Computed properties of FeRu4Co4Ni (P4/m)

FeRu4Co4Ni was modelled from Fe5Co4Ni (P4/m; itself made from CoFe by substitution) by replacing 80% of the Fe by Ru in an ordered pattern.

We optimised the atoms and lattice with plane-wave PBEsol in VASP, keeping the symmetry. We then ran TM (VASP) on the result. For comparison we relaxed it with the machine-learned potential MACE-MPA-0.

Computing times, on virtual CPUs of a shared AMD EPYC server
Method | k-points | One run
PBEsol (VASP) | 5×5×11 | not given
TM (VASP) | 5×5×11 | not given
MACE-MPA-0 | n/a | under 1 s on 1 CPU
PBEsol+DMFT (w2dynamics) | 14×6×6 | 8.3 min on 16 CPUs
One run is the wall time to compute the 10-atom cell from scratch, at fixed geometry with those k-points, plus any analysis of its bands, orbitals and charges, which differs between methods. DMFT's k-points and times are for primitive cells, which can have fewer atoms, and one run covers its bands and all the iterations of its loop.

A machine-learned potential finds that this structure, once disturbed, distorts and gains at least 55 meV per atom. In a related crystal, the spin moment per atom still moved on a denser k-mesh. TM is Tao and Mo's meta-GGA, which comes from an expansion of the density matrix. The density of states is a broadened average over interpolated bands, and can be 20% or more from the value at the Fermi level itself. Bulk FeRu4Co4Ni was computed with parallel spins. At its relaxed geometry under PBEsol, one antiparallel start ends about 135 meV per magnetic atom higher, and no other order was tried.

Formation energy (eV/atom): PBEsol gives 0.218, MACE-MPA-0 gives 0.214
Spin moment per atom (μB): PBEsol gives 0.84, TM gives 0.98
Volume per atom (Å³): PBEsol gives 11.71, MACE-MPA-0 gives 12.30
Density of states within 0.4 eV of E_F (states/eV per atom): PBEsol gives 1.37, TM gives 1.19

It has no band gap in PBEsol, and the states at the Fermi level are mainly Ru d and Co d. Dynamical mean-field theory (PBEsol+DMFT in w2dynamics; U = 7.3 eV and J = 0.88 eV on Co d; U = 6.6 eV and J = 0.82 eV on Fe d; U = 8.5 eV and J = 0.93 eV on Ni d; U = 4.7 eV and J = 0.62 eV on Ru d) describes the paramagnet at 600 K. Such results depend on U and J. The paramagnet is a metal whose carriers scatter off the localised d electrons of Fe, so no mass enhancement is given. It has unscreened d moments of up to 2.2 μB.

At 0 K, MACE-MPA-0 finds it unstable against strain. In PBEsol it is unstable against its elements.

The crystal is tetragonal (P4/m). Its primitive cell in fractional coordinates:
a, b, c = 6.604, 6.604, 2.685 Å; α, β, γ = 90°, 90°, 90°
Ru 0.92 0.3197 0
Ru 0.08 0.6803 0
Ru 0.3197 0.08 0
Ru 0.6803 0.92 0
Fe 0.5 0.5 0
Co 0.7654 0.6098 0.5
Co 0.2346 0.3902 0.5
Co 0.3902 0.7654 0.5
Co 0.6098 0.2346 0.5
Ni 0 0 0.5